Relaxed structures: MoC

In MoC, every Mo atom was replaced by Ti or V. Each began in the structure of MoC, and the atoms and the lattice relaxed within its symmetry.

TiC (P-6m2), unstable to distortion according to a learned potential, relaxed in r2SCAN (VASP):
{"group": "P-6m2", "cell": {"a": 3.043, "c": 2.691}, "sites": [["C", "1b", 0, 0, 0.5], ["Ti", "1e", "2/3", "1/3", 0]]}

TiC (P-6m2), unstable to distortion according to a learned potential, relaxed in WC (Quantum ESPRESSO):
{"group": "P-6m2", "cell": {"a": 3.018, "c": 2.679}, "sites": [["C", "1b", 0, 0, 0.5], ["Ti", "1e", "2/3", "1/3", 0]]}

TiC (P-6m2), unstable to distortion according to a learned potential, relaxed in SCAN (VASP):
{"group": "P-6m2", "cell": {"a": 3.041, "c": 2.682}, "sites": [["C", "1b", 0, 0, 0.5], ["Ti", "1e", "2/3", "1/3", 0]]}

VC (P-6m2), spin-polarized, relaxed in r2SCAN (VASP):
{"group": "P-6m2", "cell": {"a": 2.838, "c": 2.664}, "sites": [["C", "1b", 0, 0, 0.5], ["V", "1e", "2/3", "1/3", 0]]}

VC (P-6m2), spin-polarized, relaxed in WC (Quantum ESPRESSO):
{"group": "P-6m2", "cell": {"a": 2.812, "c": 2.655}, "sites": [["C", "1b", 0, 0, 0.5], ["V", "1e", "2/3", "1/3", 0]]}

VC (P-6m2), spin-polarized, relaxed in SCAN (VASP):
{"group": "P-6m2", "cell": {"a": 2.829, "c": 2.658}, "sites": [["C", "1b", 0, 0, 0.5], ["V", "1e", "2/3", "1/3", 0]]}

TiC (P-6m2), held on the lattice of MoC, relaxed in r2SCAN (VASP):
{"group": "P-6m2", "cell": {"a": 2.914, "c": 2.821}, "sites": [["C", "1b", 0, 0, 0.5], ["Ti", "1e", "2/3", "1/3", 0]]}

TiC (P-6m2), held on the lattice of MoC, relaxed in PBEsol (VASP):
{"group": "P-6m2", "cell": {"a": 2.893, "c": 2.808}, "sites": [["C", "1b", 0, 0, 0.5], ["Ti", "1e", "2/3", "1/3", 0]]}

TiC (P-6m2), held on the lattice of MoC, relaxed in WC (Quantum ESPRESSO):
{"group": "P-6m2", "cell": {"a": 2.897, "c": 2.811}, "sites": [["C", "1b", 0, 0, 0.5], ["Ti", "1e", "2/3", "1/3", 0]]}

TiC (P-6m2), held on the lattice of MoC, relaxed in SCAN (VASP):
{"group": "P-6m2", "cell": {"a": 2.906, "c": 2.816}, "sites": [["C", "1b", 0, 0, 0.5], ["Ti", "1e", "2/3", "1/3", 0]]}
